Relaxed structures: Ru4RhAl5

The outermost plane of Al on both faces of a (110) film of Ru4RhAl5 was replaced by Ga, In or Pt. The film has 20 atoms in its cell. They relaxed, at the in-plane lattice that an earlier step gave it.

A (110) film of Ru4RhAl5, about 9 Å thick ({310} on the underlying cubic axes), relaxed in PBEsol:
20
Lattice="2.9657 0 0 0 9.4198 0 0 0 21.5015" pbc="T T F"
Ru 1.483 0.749 6.661
Al 0 5.898 6.663
Al 0 2.699 7.446
Ru 1.483 7.703 7.453
Rh 1.483 4.678 8.257
Al 0 0.044 8.569
Al 0 6.641 9.317
Ru 1.483 1.926 9.369
Al 0 3.785 10.251
Ru 1.483 8.467 10.364
Ru 1.483 5.663 11.137
Al 0 0.925 11.25
Ru 1.483 2.784 12.132
Al 0 7.488 12.185
Al 0 4.666 12.933
Rh 1.483 0.032 13.245
Ru 1.483 6.427 14.048
Al 0 2.011 14.055
Ru 1.483 3.961 14.84
Al 0 8.232 14.838

A (110) film of Ru4RhAl5, about 9 Å thick ({310} on the underlying cubic axes), relaxed in r2SCAN:
20
Lattice="2.9657 0 0 0 9.4198 0 0 0 21.5015" pbc="T T F"
Ru 1.483 0.75 6.62
Al 0 5.903 6.664
Al 0 2.68 7.458
Ru 1.483 7.704 7.453
Rh 1.483 4.677 8.241
Al 0 0.056 8.551
Al 0 6.647 9.323
Ru 1.483 1.928 9.365
Al 0 3.781 10.255
Ru 1.483 8.477 10.361
Ru 1.483 5.652 11.14
Al 0 0.928 11.247
Ru 1.483 2.782 12.137
Al 0 7.482 12.178
Al 0 4.654 12.95
Rh 1.483 0.033 13.26
Al 0 2.03 14.044
Ru 1.483 6.425 14.048
Al 0 8.227 14.837
Ru 1.483 3.96 14.881

A (110) film of Ru4RhAl5, about 9 Å thick ({310} on the underlying cubic axes), with Ga for the outermost Al, relaxed in PBEsol:
20
Lattice="2.9657 0 0 0 9.4198 0 0 0 21.1787" pbc="T T F"
Ru 1.483 0.757 6.505
Ga 0 5.907 6.463
Al 0 2.698 7.296
Ru 1.483 7.708 7.294
Rh 1.483 4.674 8.101
Al 0 0.043 8.411
Ru 1.483 1.921 9.215
Al 0 6.645 9.157
Al 0 3.789 10.08
Ru 1.483 8.468 10.204
Ru 1.483 5.662 10.975
Al 0 0.921 11.098
Ru 1.483 2.789 11.963
Al 0 7.485 12.022
Al 0 4.667 12.768
Rh 1.483 0.035 13.078
Al 0 2.012 13.883
Ru 1.483 6.422 13.885
Ru 1.483 3.953 14.674
Ga 0 8.223 14.716

A (110) film of Ru4RhAl5, about 9 Å thick ({310} on the underlying cubic axes), with Ga for the outermost Al, relaxed in r2SCAN:
20
Lattice="2.9657 0 0 0 9.4198 0 0 0 21.1787" pbc="T T F"
Ru 1.483 0.759 6.462
Ga 0 5.913 6.454
Al 0 2.676 7.309
Ru 1.483 7.709 7.298
Rh 1.483 4.673 8.084
Al 0 0.054 8.394
Ru 1.483 1.923 9.212
Al 0 6.652 9.164
Al 0 3.786 10.082
Ru 1.483 8.478 10.202
Ru 1.483 5.651 10.977
Al 0 0.924 11.097
Ru 1.483 2.786 11.967
Al 0 7.478 12.015
Al 0 4.655 12.785
Rh 1.483 0.037 13.094
Al 0 2.034 13.87
Ru 1.483 6.42 13.881
Ru 1.483 3.951 14.717
Ga 0 8.216 14.724

A (110) film of Ru4RhAl5, about 9 Å thick ({310} on the underlying cubic axes), with In for the outermost Al, relaxed in PBEsol:
20
Lattice="2.9657 0 0 0 9.4198 0 0 0 21.1787" pbc="T T F"
In 0 5.859 6.104
Ru 1.483 0.763 6.506
Al 0 2.699 7.323
Ru 1.483 7.758 7.311
Rh 1.483 4.675 8.119
Al 0 0.051 8.43
Al 0 6.631 9.117
Ru 1.483 1.916 9.234
Al 0 3.805 10.066
Ru 1.483 8.451 10.21
Ru 1.483 5.678 10.969
Al 0 0.905 11.112
Ru 1.483 2.794 11.945
Al 0 7.498 12.062
Al 0 4.658 12.749
Rh 1.483 0.035 13.06
Al 0 2.011 13.856
Ru 1.483 6.372 13.868
Ru 1.483 3.947 14.672
In 0 8.27 15.075

A (110) film of Ru4RhAl5, about 9 Å thick ({310} on the underlying cubic axes), with In for the outermost Al, relaxed in r2SCAN:
20
Lattice="2.9657 0 0 0 9.4198 0 0 0 21.1787" pbc="T T F"
In 0 5.858 6.081
Ru 1.483 0.762 6.467
Al 0 2.679 7.333
Ru 1.483 7.762 7.304
Rh 1.483 4.674 8.102
Al 0 0.058 8.417
Al 0 6.64 9.123
Ru 1.483 1.917 9.228
Al 0 3.801 10.066
Ru 1.483 8.463 10.211
Ru 1.483 5.667 10.968
Al 0 0.909 11.112
Ru 1.483 2.793 11.951
Al 0 7.489 12.056
Al 0 4.651 12.761
Rh 1.483 0.036 13.077
Al 0 2.031 13.845
Ru 1.483 6.368 13.875
Ru 1.483 3.948 14.712
In 0 8.272 15.098

A (110) film of Ru4RhAl5, about 9 Å thick ({310} on the underlying cubic axes), with Pt for the outermost Al, relaxed in PBEsol:
20
Lattice="2.9657 0 0 0 9.4198 0 0 0 21.1787" pbc="T T F"
Ru 1.483 0.81 6.514
Pt 0 5.889 6.452
Ru 1.483 7.843 7.19
Al 0 2.782 7.285
Rh 1.483 4.626 8.243
Al 0 0.099 8.429
Al 0 6.647 9.085
Ru 1.483 1.94 9.219
Al 0 3.79 10.139
Ru 1.483 8.445 10.165
Al 0 0.92 11.039
Ru 1.483 5.684 11.013
Ru 1.483 2.77 11.96
Al 0 7.483 12.094
Al 0 4.611 12.75
Rh 1.483 0.083 12.935
Al 0 1.928 13.894
Ru 1.483 6.287 13.989
Ru 1.483 3.9 14.664
Pt 0 8.241 14.726

A (110) film of Ru4RhAl5, about 9 Å thick ({310} on the underlying cubic axes), with Pt for the outermost Al, relaxed in r2SCAN:
20
Lattice="2.9657 0 0 0 9.4198 0 0 0 21.1787" pbc="T T F"
Pt 0 5.876 6.369
Ru 1.483 0.789 6.487
Ru 1.483 7.807 7.199
Al 0 2.737 7.315
Rh 1.483 4.631 8.199
Al 0 0.094 8.422
Al 0 6.656 9.101
Ru 1.483 1.928 9.227
Al 0 3.794 10.115
Ru 1.483 8.461 10.175
Ru 1.483 5.669 11.004
Al 0 0.916 11.064
Ru 1.483 2.781 11.952
Al 0 7.474 12.078
Al 0 4.616 12.757
Rh 1.483 0.079 12.979
Al 0 1.973 13.864
Ru 1.483 6.323 13.979
Ru 1.483 3.921 14.691
Pt 0 8.253 14.809
